Relaxed structures: Sc3Zr

The outermost plane of Sc on both faces of a (0001) film of Sc3Zr was replaced by Y, Lu or Hf. The film has 12 atoms in its cell. They relaxed, at the in-plane lattice that an earlier step gave it.

A (0001) film of Sc3Zr, about 8 Å thick, relaxed in PBEsol:
12
Lattice="6.4972 0 0 -3.2486 5.6267 0 0 0 18.061" pbc="T T F"
Sc 0 1.893 6.559
Zr 3.249 1.876 6.65
Sc -1.609 4.68 6.559
Sc 1.609 4.68 6.559
Sc 1.615 0.933 9.031
Sc 4.882 0.933 9.031
Zr 0 3.751 9.031
Sc 3.249 3.761 9.031
Zr 3.249 1.876 11.412
Sc 0 1.893 11.502
Sc -1.609 4.68 11.502
Sc 1.609 4.68 11.502

A (0001) film of Sc3Zr, about 8 Å thick, relaxed in r2SCAN:
12
Lattice="6.4972 0 0 -3.2486 5.6267 0 0 0 18.061" pbc="T T F"
Sc 0 1.893 6.489
Sc -1.609 4.68 6.489
Sc 1.609 4.68 6.489
Zr 3.249 1.876 6.581
Sc 1.617 0.934 9.031
Sc 4.88 0.934 9.031
Zr 0 3.751 9.031
Sc 3.249 3.759 9.031
Zr 3.249 1.876 11.48
Sc 0 1.893 11.572
Sc -1.609 4.68 11.572
Sc 1.609 4.68 11.572

A (0001) film of Sc3Zr, about 8 Å thick, with Y for the outermost Sc, relaxed in PBEsol:
12
Lattice="6.4972 0 0 -3.2486 5.6267 0 0 0 17.9428" pbc="T T F"
Y 0 1.88 6.274
Y -1.62 4.687 6.274
Y 1.62 4.687 6.274
Zr 3.249 1.876 6.638
Sc 1.604 0.926 8.971
Sc 4.894 0.926 8.971
Zr 0 3.751 8.971
Sc 3.249 3.775 8.971
Zr 3.249 1.876 11.304
Y 0 1.88 11.669
Y -1.62 4.687 11.669
Y 1.62 4.687 11.669

A (0001) film of Sc3Zr, about 8 Å thick, with Y for the outermost Sc, relaxed in r2SCAN:
12
Lattice="6.4972 0 0 -3.2486 5.6267 0 0 0 17.9428" pbc="T T F"
Y 0 1.88 6.162
Y -1.621 4.687 6.162
Y 1.621 4.687 6.162
Zr 3.249 1.876 6.603
Sc 1.602 0.925 8.971
Sc 4.895 0.925 8.971
Zr 0 3.751 8.971
Sc 3.249 3.777 8.971
Zr 3.249 1.876 11.339
Y 0 1.88 11.781
Y -1.621 4.687 11.781
Y 1.621 4.687 11.781

A (0001) film of Sc3Zr, about 8 Å thick, with Lu for the outermost Sc, relaxed in PBEsol:
12
Lattice="6.4972 0 0 -3.2486 5.6267 0 0 0 17.9428" pbc="T T F"
Lu 0 1.885 6.372
Lu -1.616 4.684 6.372
Lu 1.616 4.684 6.372
Zr 3.249 1.876 6.604
Sc 1.615 0.932 8.971
Sc 4.883 0.932 8.971
Zr 0 3.751 8.971
Sc 3.249 3.762 8.971
Zr 3.249 1.876 11.339
Lu 0 1.885 11.571
Lu -1.616 4.684 11.571
Lu 1.616 4.684 11.571

A (0001) film of Sc3Zr, about 8 Å thick, with Lu for the outermost Sc, relaxed in r2SCAN:
12
Lattice="6.4972 0 0 -3.2486 5.6267 0 0 0 17.9428" pbc="T T F"
Lu 0 1.886 6.289
Lu -1.615 4.684 6.289
Lu 1.615 4.684 6.289
Zr 3.249 1.876 6.546
Sc 1.613 0.931 8.971
Sc 4.884 0.931 8.971
Zr 0 3.751 8.971
Sc 3.249 3.764 8.971
Zr 3.249 1.876 11.397
Lu 0 1.886 11.654
Lu -1.615 4.684 11.654
Lu 1.615 4.684 11.654

A (0001) film of Sc3Zr, about 8 Å thick, with Hf for the outermost Sc, relaxed in PBEsol:
12
Lattice="6.4972 0 0 -3.2486 5.6267 0 0 0 17.9428" pbc="T T F"
Hf 0 1.88 6.56
Zr 3.249 1.876 6.572
Hf -1.621 4.687 6.56
Hf 1.621 4.687 6.56
Sc 1.598 0.922 8.971
Sc 4.899 0.922 8.971
Zr 0 3.751 8.971
Sc 3.249 3.782 8.971
Hf 0 1.88 11.383
Zr 3.249 1.876 11.371
Hf -1.621 4.687 11.383
Hf 1.621 4.687 11.383

A (0001) film of Sc3Zr, about 8 Å thick, with Hf for the outermost Sc, relaxed in r2SCAN:
12
Lattice="6.4972 0 0 -3.2486 5.6267 0 0 0 17.9428" pbc="T T F"
Hf 0 1.8 6.503
Zr 3.249 1.876 6.536
Hf -1.69 4.727 6.503
Hf 1.69 4.727 6.503
Sc 1.605 0.927 8.971
Sc 4.892 0.927 8.971
Zr 0 3.751 8.971
Sc 3.249 3.773 8.971
Hf 0 1.8 11.44
Zr 3.249 1.876 11.407
Hf -1.69 4.727 11.44
Hf 1.69 4.727 11.44
